Relaxed structures: Ni3CuInBi

In Ni3CuInBi, every Cu atom was replaced by Co, Pd, Ag or Au. Each began in the structure of Ni3CuInBi, and the atoms and the lattice relaxed within its symmetry.

Ni3CuInBi (P-6m2), unstable to distortion according to a learned potential, relaxed in PBEsol (our DFT code):
{"group": "P-6m2", "cell": {"a": 4.371, "c": 5.284}, "sites": [["Bi", "1d", "1/3", "2/3", 0.5], ["Cu", "1f", "2/3", "1/3", 0.5], ["In", "1e", "2/3", "1/3", 0], ["Ni", "1c", "1/3", "2/3", 0], ["Ni", "2g", 0, 0, 0.2412]]}

Ni3CuInBi (P-6m2), unstable to distortion according to a learned potential, relaxed in LDA (VASP):
{"group": "P-6m2", "cell": {"a": 4.33, "c": 5.237}, "sites": [["Bi", "1d", "1/3", "2/3", 0.5], ["Cu", "1f", "2/3", "1/3", 0.5], ["In", "1e", "2/3", "1/3", 0], ["Ni", "1c", "1/3", "2/3", 0], ["Ni", "2g", 0, 0, 0.2408]]}

Ni3CuInBi (P-6m2), unstable to distortion according to a learned potential, relaxed in HSE06 (our DFT code):
{"group": "P-6m2", "cell": {"a": 4.381, "c": 5.334}, "sites": [["Bi", "1d", "1/3", "2/3", 0.5], ["Cu", "1f", "2/3", "1/3", 0.5], ["In", "1e", "2/3", "1/3", 0], ["Ni", "1c", "1/3", "2/3", 0], ["Ni", "2g", 0, 0, 0.2451]]}

Ni3CuInBi (P-6m2), unstable to distortion according to a learned potential, relaxed in HISS+SOC (our DFT code):
{"group": "P-6m2", "cell": {"a": 4.349, "c": 5.32}, "sites": [["Bi", "1d", "1/3", "2/3", 0.5], ["Cu", "1f", "2/3", "1/3", 0.5], ["In", "1e", "2/3", "1/3", 0], ["Ni", "1c", "1/3", "2/3", 0], ["Ni", "2g", 0, 0, 0.2458]]}

Ni3CoInBi (P-6m2), relaxed in PBEsol (our DFT code):
{"group": "P-6m2", "cell": {"a": 4.292, "c": 5.263}, "sites": [["Bi", "1d", "1/3", "2/3", 0.5], ["Co", "1f", "2/3", "1/3", 0.5], ["In", "1e", "2/3", "1/3", 0], ["Ni", "1c", "1/3", "2/3", 0], ["Ni", "2g", 0, 0, 0.2423]]}

Ni3CoInBi (P-6m2), relaxed in LDA (VASP):
{"group": "P-6m2", "cell": {"a": 4.253, "c": 5.216}, "sites": [["Bi", "1d", "1/3", "2/3", 0.5], ["Co", "1f", "2/3", "1/3", 0.5], ["In", "1e", "2/3", "1/3", 0], ["Ni", "1c", "1/3", "2/3", 0], ["Ni", "2g", 0, 0, 0.2418]]}

Ni3CoInBi (P-6m2), relaxed in HSE06 (our DFT code):
{"group": "P-6m2", "cell": {"a": 4.285, "c": 5.296}, "sites": [["Bi", "1d", "1/3", "2/3", 0.5], ["Co", "1f", "2/3", "1/3", 0.5], ["In", "1e", "2/3", "1/3", 0], ["Ni", "1c", "1/3", "2/3", 0], ["Ni", "2g", 0, 0, 0.2448]]}

Ni3CoInBi (P-6m2), relaxed in HISS+SOC (our DFT code):
{"group": "P-6m2", "cell": {"a": 4.258, "c": 5.267}, "sites": [["Bi", "1d", "1/3", "2/3", 0.5], ["Co", "1f", "2/3", "1/3", 0.5], ["In", "1e", "2/3", "1/3", 0], ["Ni", "1c", "1/3", "2/3", 0], ["Ni", "2g", 0, 0, 0.2457]]}

Ni3PdInBi (P-6m2), unstable to distortion according to a learned potential, relaxed in PBEsol (our DFT code):
{"group": "P-6m2", "cell": {"a": 4.444, "c": 5.341}, "sites": [["Bi", "1d", "1/3", "2/3", 0.5], ["In", "1e", "2/3", "1/3", 0], ["Ni", "1c", "1/3", "2/3", 0], ["Ni", "2g", 0, 0, 0.233], ["Pd", "1f", "2/3", "1/3", 0.5]]}

Ni3PdInBi (P-6m2), unstable to distortion according to a learned potential, relaxed in LDA (VASP):
{"group": "P-6m2", "cell": {"a": 4.401, "c": 5.3}, "sites": [["Bi", "1d", "1/3", "2/3", 0.5], ["In", "1e", "2/3", "1/3", 0], ["Ni", "1c", "1/3", "2/3", 0], ["Ni", "2g", 0, 0, 0.2324], ["Pd", "1f", "2/3", "1/3", 0.5]]}

Ni3PdInBi (P-6m2), unstable to distortion according to a learned potential, relaxed in HSE06 (our DFT code):
{"group": "P-6m2", "cell": {"a": 4.453, "c": 5.37}, "sites": [["Bi", "1d", "1/3", "2/3", 0.5], ["In", "1e", "2/3", "1/3", 0], ["Ni", "1c", "1/3", "2/3", 0], ["Ni", "2g", 0, 0, 0.235], ["Pd", "1f", "2/3", "1/3", 0.5]]}

Ni3PdInBi (P-6m2), unstable to distortion according to a learned potential, relaxed in HISS+SOC (our DFT code):
{"group": "P-6m2", "cell": {"a": 4.43, "c": 5.346}, "sites": [["Bi", "1d", "1/3", "2/3", 0.5], ["In", "1e", "2/3", "1/3", 0], ["Ni", "1c", "1/3", "2/3", 0], ["Ni", "2g", 0, 0, 0.2369], ["Pd", "1f", "2/3", "1/3", 0.5]]}

Ni3AgInBi (P-6m2), unstable to distortion according to a learned potential, relaxed in r2SCAN (our DFT code):
{"group": "P-6m2", "cell": {"a": 4.546, "c": 5.436}, "sites": [["Ag", "1f", "2/3", "1/3", 0.5], ["Bi", "1d", "1/3", "2/3", 0.5], ["In", "1e", "2/3", "1/3", 0], ["Ni", "1c", "1/3", "2/3", 0], ["Ni", "2g", 0, 0, 0.2287]]}

Ni3AgInBi (P-6m2), unstable to distortion according to a learned potential, relaxed in PBEsol (our DFT code):
{"group": "P-6m2", "cell": {"a": 4.518, "c": 5.392}, "sites": [["Ag", "1f", "2/3", "1/3", 0.5], ["Bi", "1d", "1/3", "2/3", 0.5], ["In", "1e", "2/3", "1/3", 0], ["Ni", "1c", "1/3", "2/3", 0], ["Ni", "2g", 0, 0, 0.2312]]}

Ni3AgInBi (P-6m2), unstable to distortion according to a learned potential, relaxed in LDA (VASP):
{"group": "P-6m2", "cell": {"a": 4.474, "c": 5.341}, "sites": [["Ag", "1f", "2/3", "1/3", 0.5], ["Bi", "1d", "1/3", "2/3", 0.5], ["In", "1e", "2/3", "1/3", 0], ["Ni", "1c", "1/3", "2/3", 0], ["Ni", "2g", 0, 0, 0.2309]]}

Ni3AgInBi (P-6m2), unstable to distortion according to a learned potential, relaxed in HSE06 (our DFT code):
{"group": "P-6m2", "cell": {"a": 4.535, "c": 5.434}, "sites": [["Ag", "1f", "2/3", "1/3", 0.5], ["Bi", "1d", "1/3", "2/3", 0.5], ["In", "1e", "2/3", "1/3", 0], ["Ni", "1c", "1/3", "2/3", 0], ["Ni", "2g", 0, 0, 0.2362]]}

Ni3AgInBi (P-6m2), unstable to distortion according to a learned potential, relaxed in HISS+SOC (our DFT code):
{"group": "P-6m2", "cell": {"a": 4.507, "c": 5.419}, "sites": [["Ag", "1f", "2/3", "1/3", 0.5], ["Bi", "1d", "1/3", "2/3", 0.5], ["In", "1e", "2/3", "1/3", 0], ["Ni", "1c", "1/3", "2/3", 0], ["Ni", "2g", 0, 0, 0.2369]]}

Ni3AuInBi (P-6m2), unstable to distortion according to a learned potential, relaxed in PBEsol (our DFT code):
{"group": "P-6m2", "cell": {"a": 4.553, "c": 5.409}, "sites": [["Au", "1f", "2/3", "1/3", 0.5], ["Bi", "1d", "1/3", "2/3", 0.5], ["In", "1e", "2/3", "1/3", 0], ["Ni", "1c", "1/3", "2/3", 0], ["Ni", "2g", 0, 0, 0.2281]]}

Ni3AuInBi (P-6m2), unstable to distortion according to a learned potential, relaxed in LDA (VASP):
{"group": "P-6m2", "cell": {"a": 4.517, "c": 5.362}, "sites": [["Au", "1f", "2/3", "1/3", 0.5], ["Bi", "1d", "1/3", "2/3", 0.5], ["In", "1e", "2/3", "1/3", 0], ["Ni", "1c", "1/3", "2/3", 0], ["Ni", "2g", 0, 0, 0.2274]]}

Ni3AuInBi (P-6m2), unstable to distortion according to a learned potential, relaxed in HSE06 (our DFT code):
{"group": "P-6m2", "cell": {"a": 4.563, "c": 5.449}, "sites": [["Au", "1f", "2/3", "1/3", 0.5], ["Bi", "1d", "1/3", "2/3", 0.5], ["In", "1e", "2/3", "1/3", 0], ["Ni", "1c", "1/3", "2/3", 0], ["Ni", "2g", 0, 0, 0.2326]]}

Ni3AuInBi (P-6m2), unstable to distortion according to a learned potential, relaxed in HISS+SOC (our DFT code):
{"group": "P-6m2", "cell": {"a": 4.53, "c": 5.428}, "sites": [["Au", "1f", "2/3", "1/3", 0.5], ["Bi", "1d", "1/3", "2/3", 0.5], ["In", "1e", "2/3", "1/3", 0], ["Ni", "1c", "1/3", "2/3", 0], ["Ni", "2g", 0, 0, 0.2342]]}

Ni3AuInBi (P-6m2), held on the lattice of Ni3CuInBi, relaxed in r2SCAN (our DFT code):
{"group": "P-6m2", "cell": {"a": 4.389, "c": 5.319}, "sites": [["Au", "1f", "2/3", "1/3", 0.5], ["Bi", "1d", "1/3", "2/3", 0.5], ["In", "1e", "2/3", "1/3", 0], ["Ni", "1c", "1/3", "2/3", 0], ["Ni", "2g", 0, 0, 0.2305]]}

Ni3AuInBi (P-6m2), held on the lattice of Ni3CuInBi, relaxed in PBEsol (our DFT code):
{"group": "P-6m2", "cell": {"a": 4.371, "c": 5.284}, "sites": [["Au", "1f", "2/3", "1/3", 0.5], ["Bi", "1d", "1/3", "2/3", 0.5], ["In", "1e", "2/3", "1/3", 0], ["Ni", "1c", "1/3", "2/3", 0], ["Ni", "2g", 0, 0, 0.2324]]}

Ni3AuInBi (P-6m2), held on the lattice of Ni3CuInBi, relaxed in LDA (VASP):
{"group": "P-6m2", "cell": {"a": 4.33, "c": 5.237}, "sites": [["Au", "1f", "2/3", "1/3", 0.5], ["Bi", "1d", "1/3", "2/3", 0.5], ["In", "1e", "2/3", "1/3", 0], ["Ni", "1c", "1/3", "2/3", 0], ["Ni", "2g", 0, 0, 0.2318]]}

Ni3AuInBi (P-6m2), held on the lattice of Ni3CuInBi, relaxed in HSE06 (our DFT code):
{"group": "P-6m2", "cell": {"a": 4.38, "c": 5.334}, "sites": [["Au", "1f", "2/3", "1/3", 0.5], ["Bi", "1d", "1/3", "2/3", 0.5], ["In", "1e", "2/3", "1/3", 0], ["Ni", "1c", "1/3", "2/3", 0], ["Ni", "2g", 0, 0, 0.2354]]}

Ni3AuInBi (P-6m2), held on the lattice of Ni3CuInBi, relaxed in HISS+SOC (our DFT code):
{"group": "P-6m2", "cell": {"a": 4.348, "c": 5.321}, "sites": [["Au", "1f", "2/3", "1/3", 0.5], ["Bi", "1d", "1/3", "2/3", 0.5], ["In", "1e", "2/3", "1/3", 0], ["Ni", "1c", "1/3", "2/3", 0], ["Ni", "2g", 0, 0, 0.2367]]}
